InBi3STe5 (Cm)

InBi3STe5 was derived from InSb3STe5 (Cm; itself made from Sb2Te3 by substitution) by replacing Sb by Bi.

Method
We optimised the atoms and lattice with plane-wave r2SCAN+rVV10 in our DFT code, keeping the symmetry. We then ran the hybrid HSE06 (our DFT code) on the result. For comparison we relaxed it with rVV10 (our DFT code).

Computing times, on virtual CPUs of a shared AMD EPYC server
Method | k-points | One run
r2SCAN+rVV10 (our DFT code) | 6×4×6 | 89 s on 2 CPUs
rVV10 (our DFT code) | 6×4×6 | 2.1 min on 1 CPU
r2SCAN (our DFT code) | 6×4×6 | 1.7 min on 1 CPU
DD-r2SCANH (our DFT code) | 3×2×3 | 80 s on 2 CPUs
HSE06 (our DFT code) | 4×2×4 | 1.7 min on 2 CPUs
One run is the wall time to compute the 10-atom cell from scratch, at fixed geometry with those k-points, plus any analysis of its bands, orbitals and charges, which differs between methods. One run of DD-r2SCANH (our DFT code) leaves out the run for its permittivity. Semilocal runs correct the energies, forces and stresses of HSE06 (our DFT code) for a coarse k-mesh, and a single run's time leaves them out.

An atom moved by 0.9 Å as the cell relaxed, so its bonds may not be those that it was built with. Spin-orbit coupling is left out of the properties listed below, though the crystal holds Bi and Te. The formation energy's elemental references include the S8 molecule. The HSE06 k-mesh is coarse, which can put its gap about 0.05 eV off.

Structure
The crystal is monoclinic, Cm (No. 8), with a = 21.120 Å, b = 4.361 Å, c = 7.374 Å, β = 92.8°. Its sites are S 2a (0.0146, 0, 0.039); In 2a (0.3780, 0, 0.739); Bi 2a (0.0972, 0, 0.722), 2a (0.5890, 0, 0.200), 2a (0.9209, 0, 0.279); Te 2a (0.8141, 0, 0.572), 2a (0.6797, 0, 0.903), 2a (0.3396, 0, 0.097), 2a (0.1730, 0, 0.391), 2a (0.4941, 0, 0.557).

Stability
At 0 K, rVV10 finds no imaginary vibration at the zone centre.

Properties
Property | r2SCAN+rVV10 | HSE06 | rVV10
Band gap (eV) | 1.13 | 1.35 | 0.65
Formation energy (eV/atom) | −0.324 | n/a | −0.262
Volume per atom (Å³) | 33.91 | n/a | 34.94
Bulk modulus (GPa) | 24 | n/a | 26
Harmonic-mean electron mass (m_e) | n/a | 0.181 | 0.154
Harmonic-mean hole mass (m_e) | 0.71 | 0.69 | 0.43

In r2SCAN+rVV10 the gap is indirect; the valence edge is mainly Te p. BEEF-vdW in the program VASP disagrees on the harmonic-mean hole mass, giving 1.05 m_e.